Relaxed structures: Ta2CdBr6

In Ta2CdBr6, every Cd atom was replaced by Zn or Hg. Each began in the structure of Ta2CdBr6, and the atoms and the lattice relaxed within its symmetry.

Ta2CdBr6 (C2/m), relaxed in r2SCAN+D3(BJ) (VASP):
{"group": "C2/m", "cell": {"a": 14.953, "b": 3.576, "c": 9.02, "beta": 108.68}, "sites": [["Br", "4i", 0.0436, 0, 0.3203], ["Br", "4i", 0.1497, 0.5, 0.058], ["Br", "4i", 0.1781, 0.5, 0.6564], ["Cd", "2a", 0, 0, 0], ["Ta", "4i", 0.202, 0.5, 0.3866]]}

Ta2CdBr6 (C2/m), relaxed in rev-vdW-DF2 (VASP):
{"group": "C2/m", "cell": {"a": 15.3, "b": 3.502, "c": 8.982, "beta": 105.28}, "sites": [["Br", "4i", 0.0567, 0, 0.3377], ["Br", "4i", 0.1593, 0.5, 0.0699], ["Br", "4i", 0.1775, 0.5, 0.6596], ["Cd", "2a", 0, 0, 0], ["Ta", "4i", 0.2009, 0.5, 0.3825]]}

Ta2ZnBr6 (C2/m), relaxed in rev-vdW-DF2 (VASP):
{"group": "C2/m", "cell": {"a": 14.78, "b": 3.533, "c": 8.904, "beta": 110.08}, "sites": [["Br", "4i", 0.0386, 0, 0.3133], ["Br", "4i", 0.1397, 0.5, 0.0496], ["Br", "4i", 0.1785, 0.5, 0.6585], ["Ta", "4i", 0.1984, 0.5, 0.3816], ["Zn", "2a", 0, 0, 0]]}

Ta2HgBr6 (C2/m), unstable to distortion according to a learned potential, relaxed in rev-vdW-DF2 (VASP):
{"group": "C2/m", "cell": {"a": 13.993, "b": 3.365, "c": 10.761, "beta": 93.06}, "sites": [["Br", "4i", 0.0907, 0, 0.3096], ["Br", "4i", 0.1247, 0.5, 0.5876], ["Br", "4i", 0.2277, 0, 0.8386], ["Hg", "2a", 0, 0, 0], ["Ta", "4i", 0.2274, 0.5, 0.387]]}

Ta2ZnBr6 (C2/m), held on the lattice of Ta2CdBr6, relaxed in r2SCAN+D3(BJ) (VASP):
{"group": "C2/m", "cell": {"a": 14.955, "b": 3.576, "c": 9.016, "beta": 108.64}, "sites": [["Br", "4i", 0.041, 0, 0.3116], ["Br", "4i", 0.1342, 0.5, 0.0501], ["Br", "4i", 0.1814, 0.5, 0.6607], ["Ta", "4i", 0.2005, 0.5, 0.387], ["Zn", "2a", 0, 0, 0]]}

Ta2ZnBr6 (C2/m), held on the lattice of Ta2CdBr6, relaxed in rev-vdW-DF2 (VASP):
{"group": "C2/m", "cell": {"a": 15.299, "b": 3.502, "c": 8.986, "beta": 105.3}, "sites": [["Br", "4i", 0.0543, 0, 0.3416], ["Br", "4i", 0.142, 0.5, 0.0631], ["Br", "4i", 0.1835, 0.5, 0.667], ["Ta", "4i", 0.1977, 0.5, 0.3846], ["Zn", "2a", 0, 0, 0]]}
